TaNbRu5Co (Pmm2)

TaNbRu5Co was modelled from TaNbRu5Ir (Pmm2; itself made from TaRu3 by substitution) by replacing Ir by Co.

How was it computed?
Quantum ESPRESSO relaxed the cell in PBE, with GBRV 1.5 ultrasoft PBE pseudopotentials, cutoffs of 50 Ry for the orbitals and 400 Ry for the density, and Gaussian smearing of 0.1 eV. That geometry also served for r2SCAN (VASP). A copy was also relaxed with the machine-learned potential PET-OMat-S and AM05 (VASP).

Computing times, on virtual CPUs of a shared server
Method | k-points | One run
PBE (Quantum ESPRESSO) | 9×9×5 | 6.8 min on 16 CPUs
AM05 (VASP) | 9×9×5 | not given
r2SCAN (VASP) | 9×9×5 | not given
PET-OMat-S | n/a | under 1 s on 1 CPU
One run is the wall time to compute the 8-atom cell from scratch, at fixed geometry with those k-points, plus any analysis of its bands, orbitals and charges, which differs between methods.

The density of states is a broadened average over interpolated bands, and can be 20% or more from the value at the Fermi level itself. The spins were started parallel, and another order may lie lower.

Where are the atoms?
The crystal is orthorhombic (Pmm2). Its primitive cell in POSCAR format:
TaNbRu5Co
1.0
3.8588 0 0
0 3.863 0
0 0 7.6893
Nb Ru Ta Co
1 5 1 1
Direct
0.5 0.5 0.2539
0.5 0 0.0002
0 0 0.7427
0 0.5 0
0.5 0 0.4999
0 0 0.2572
0.5 0.5 0.7458
0 0.5 0.5004

What is known of its stability?
At 0 K, PET-OMat-S finds no imaginary vibration in a supercell of 32 atoms.

What does the calculation predict?
Property | PBE | PET-OMat-S | r2SCAN | AM05
Formation energy (eV/atom) | −0.158 | −0.142 | n/a | −0.156
Spin moment per atom (μB) | 0.03 | n/a | 0.12 | 0.00
Volume per atom (Å³) | 14.33 | 14.39 | n/a | 13.79
Bulk modulus (GPa) | n/a | 254 | n/a | n/a
Density of states at E_F (states/eV per atom) | 1.15 | n/a | 1.02 | 1.10

It has no band gap in PBE, and the states at the Fermi level are mainly Ru d.